Relaxed structures: Ag2Zn3Ga2

Films of Ag2Zn3Ga2 with (100) faces were cut to different thicknesses. Each has the bulk's composition, and bare surfaces. Indices refer to the conventional cell of the ordered crystal (C2/m). The in-plane lattice was held at the bulk's, and all atoms relaxed.

The (100) surface of Ag2Zn3Ga2 (C2/m), 4.3 Å film, relaxed in r2SCAN:
7
Lattice="3.8401 0 0 0 6.8308 0 0 0 16.7489" pbc="T T F"
Zn 0 5.585 6.894
Ga 1.92 3.694 7.221
Ag 0 1.589 7.415
Zn 1.92 6.316 8.374
Ag 0 4.211 9.334
Ga 1.92 2.106 9.527
Zn 0 0.215 9.855

The (100) surface of Ag2Zn3Ga2 (C2/m), 4.3 Å film, relaxed in PBEsol:
7
Lattice="3.9068 0 0 0 6.5421 0 0 0 16.7489" pbc="T T F"
Zn 0 5.393 6.895
Ga 1.953 3.533 7.182
Ag 0 1.583 7.457
Zn 1.953 6.049 8.374
Ag 0 3.972 9.292
Ga 1.953 2.022 9.567
Zn 0 0.162 9.854

The (100) surface of Ag2Zn3Ga2 (C2/m), 8.6 Å film, relaxed in r2SCAN:
14
Lattice="3.8401 0 0 0 6.8308 0 0 0 21.0736" pbc="T T F"
Zn 0 5.731 6.879
Ga 1.92 3.762 6.956
Ag 0 1.612 7.632
Zn 1.92 6.555 8.35
Ag 0 4.279 9.179
Ga 1.92 2.322 9.514
Zn 0 0.126 10.192
Zn 1.92 5.159 10.882
Ga 0 2.963 11.56
Ag 1.92 1.006 11.895
Zn 0 5.561 12.724
Ag 1.92 3.673 13.441
Ga 0 1.523 14.117
Zn 1.92 6.385 14.195

The (100) surface of Ag2Zn3Ga2 (C2/m), 8.6 Å film, relaxed in PBEsol:
14
Lattice="3.9068 0 0 0 6.5421 0 0 0 21.0736" pbc="T T F"
Zn 0 5.554 6.843
Ga 1.953 3.588 6.967
Ag 0 1.608 7.651
Zn 1.953 6.248 8.36
Ag 0 4.144 9.172
Ga 1.953 2.231 9.511
Zn 0 0.165 10.196
Zn 1.953 4.897 10.877
Ga 0 2.83 11.563
Ag 1.953 0.918 11.902
Zn 0 5.356 12.713
Ag 1.953 3.453 13.423
Ga 0 1.474 14.107
Zn 1.953 6.049 14.23

The (100) surface of Ag2Zn3Ga2 (C2/m), 13.0 Å film, relaxed in r2SCAN:
21
Lattice="3.8401 0 0 0 6.8308 0 0 0 25.3983" pbc="T T F"
Zn 0 5.459 6.852
Ga 1.92 3.444 6.99
Ag 0 1.328 7.694
Zn 1.92 6.25 8.343
Ag 0 4.009 9.122
Ga 1.92 2.035 9.564
Zn 0 6.757 10.146
Zn 1.92 4.978 10.839
Ga 0 3.022 11.562
Ag 1.92 0.799 11.973
Zn 0 5.8 12.699
Ag 1.92 3.971 13.425
Ga 0 1.747 13.836
Zn 1.92 6.623 14.559
Zn 0 4.843 15.252
Ga 1.92 2.735 15.834
Ag 0 0.761 16.276
Zn 1.92 5.35 17.055
Ag 0 3.442 17.704
Ga 1.92 1.325 18.408
Zn 0 6.141 18.546

The (100) surface of Ag2Zn3Ga2 (C2/m), 13.0 Å film, relaxed in PBEsol:
21
Lattice="3.9068 0 0 0 6.5421 0 0 0 25.3983" pbc="T T F"
Zn 0 5.634 6.797
Ga 1.953 3.622 7.008
Ag 0 1.637 7.7
Zn 1.953 6.272 8.369
Ag 0 4.201 9.121
Ga 1.953 2.207 9.57
Zn 0 0.222 10.209
Zn 1.953 4.974 10.852
Ga 0 2.968 11.49
Ag 1.953 0.927 12.047
Zn 0 5.555 12.699
Ag 1.953 3.641 13.352
Ga 0 1.6 13.908
Zn 1.953 6.136 14.546
Zn 0 4.346 15.189
Ga 1.953 2.361 15.828
Ag 0 0.367 16.278
Zn 1.953 4.838 17.029
Ag 0 2.931 17.698
Ga 1.953 0.946 18.39
Zn 0 5.476 18.602

The (100) surface of Ag2Zn3Ga2 (C2/m), 17.3 Å film, relaxed in r2SCAN:
28
Lattice="3.8401 0 0 0 6.8308 0 0 0 29.7229" pbc="T T F"
Zn 0 5.322 6.904
Ga 1.92 3.306 7.05
Ag 0 1.186 7.708
Zn 1.92 6.138 8.37
Ag 0 3.861 9.166
Ga 1.92 1.877 9.6
Zn 0 6.656 10.196
Zn 1.92 4.876 10.839
Ga 0 2.818 11.586
Ag 1.92 0.688 12.044
Zn 0 5.637 12.704
Ag 1.92 3.772 13.356
Ga 0 1.557 13.923
Zn 1.92 6.428 14.526
Zn 0 4.657 15.197
Ga 1.92 2.697 15.8
Ag 0 0.482 16.367
Zn 1.92 5.448 17.019
Ag 0 3.567 17.678
Ga 1.92 1.436 18.137
Zn 0 6.209 18.884
Zn 1.92 4.429 19.527
Ga 0 2.377 20.123
Ag 1.92 0.393 20.557
Zn 0 4.947 21.353
Ag 1.92 3.069 22.015
Ga 0 0.949 22.672
Zn 1.92 5.763 22.819

The (100) surface of Ag2Zn3Ga2 (C2/m), 17.3 Å film, relaxed in PBEsol:
28
Lattice="3.9068 0 0 0 6.5421 0 0 0 29.7229" pbc="T T F"
Zn 0 5.49 6.803
Ga 1.953 3.479 7.016
Ag 0 1.506 7.717
Zn 1.953 6.158 8.358
Ag 0 4.078 9.133
Ga 1.953 2.102 9.587
Zn 0 0.12 10.212
Zn 1.953 4.886 10.848
Ga 0 2.88 11.518
Ag 1.953 0.843 12.066
Zn 0 5.507 12.703
Ag 1.953 3.638 13.331
Ga 0 1.554 13.939
Zn 1.953 6.187 14.548
Zn 0 4.43 15.175
Ga 1.953 2.521 15.784
Ag 0 0.436 16.392
Zn 1.953 5.109 17.02
Ag 0 3.231 17.657
Ga 1.953 1.195 18.205
Zn 0 5.731 18.875
Zn 1.953 3.955 19.511
Ga 0 1.973 20.136
Ag 1.953 6.538 20.59
Zn 0 4.459 21.365
Ag 1.953 2.569 22.006
Ga 0 0.596 22.706
Zn 1.953 5.127 22.92
